Monoclinic Ga6P5As from first principles

The starting structure is that of GaP (R-3m), with 1/6 of the P replaced by As in one ordered arrangement.

Our DFT code relaxed the cell in PBE, with our DFT code's soft PAW datasets, plane waves to 420 eV, Gaussian smearing of 0.02 eV. That geometry also served for the hybrid HSE06@PBE (GPAW). A copy was also relaxed with the machine-learned potential MACE-MPA-0.

Computing times, on virtual CPUs of a shared Intel Xeon (Granite Rapids) server
Method | k-points | One run
PBE (our DFT code) | 6×6×6 | 2.4 min on 2 CPUs
r2SCAN (VASP) | 6×6×6 | not given
HSE06@PBE (GPAW) | 4×4×4 | not given
MACE-MPA-0 | n/a | under 1 s on 1 CPU
One run is the wall time to compute the 12-atom cell from scratch, at fixed geometry with those k-points, plus any analysis of its bands, orbitals and charges, which differs between methods.

The formation energy's elemental references include orthorhombic P.

Property | PBE | HSE06@PBE | MACE-MPA-0
Band gap (eV) | 0.67 | 1.28 | n/a
Formation energy (eV/atom) | −0.282 | n/a | −0.278
Volume per atom (Å³) | 21.51 | n/a | 21.15
Bulk modulus (GPa) | n/a | n/a | 75

In PBE the gap is indirect; the valence edge is mainly P p and As p; the conduction edge is mainly Ga p and P s. The tight-binding model GFN1-xTB disagrees on the volume per atom, giving 23.81 Å³.

At 0 K, MACE-MPA-0 finds no imaginary vibration in a supercell of 48 atoms.

data_Ga6P5As
_symmetry_space_group_name_H-M 'Cm'
_symmetry_Int_Tables_number 8
_cell_length_a 13.156
_cell_length_b 3.918
_cell_length_c 11.119
_cell_angle_alpha 90
_cell_angle_beta 115.73
_cell_angle_gamma 90
loop_
_atom_site_label
_atom_site_fract_x
_atom_site_fract_y
_atom_site_fract_z
P1 0.7425 0 0.3151
P2 0.5913 0 0.356
P3 0.4097 0 0.6466
P4 0.2562 0 0.6828
P5 0.0823 0 0.9796
Ga1 0.4207 0 0.154
Ga2 0.2475 0 0.1907
Ga3 0.0858 0 0.4789
Ga4 0.9139 0 0.5212
Ga5 0.7479 0 0.8035
Ga6 0.5809 0 0.8526
As1 0.9212 0 0.0191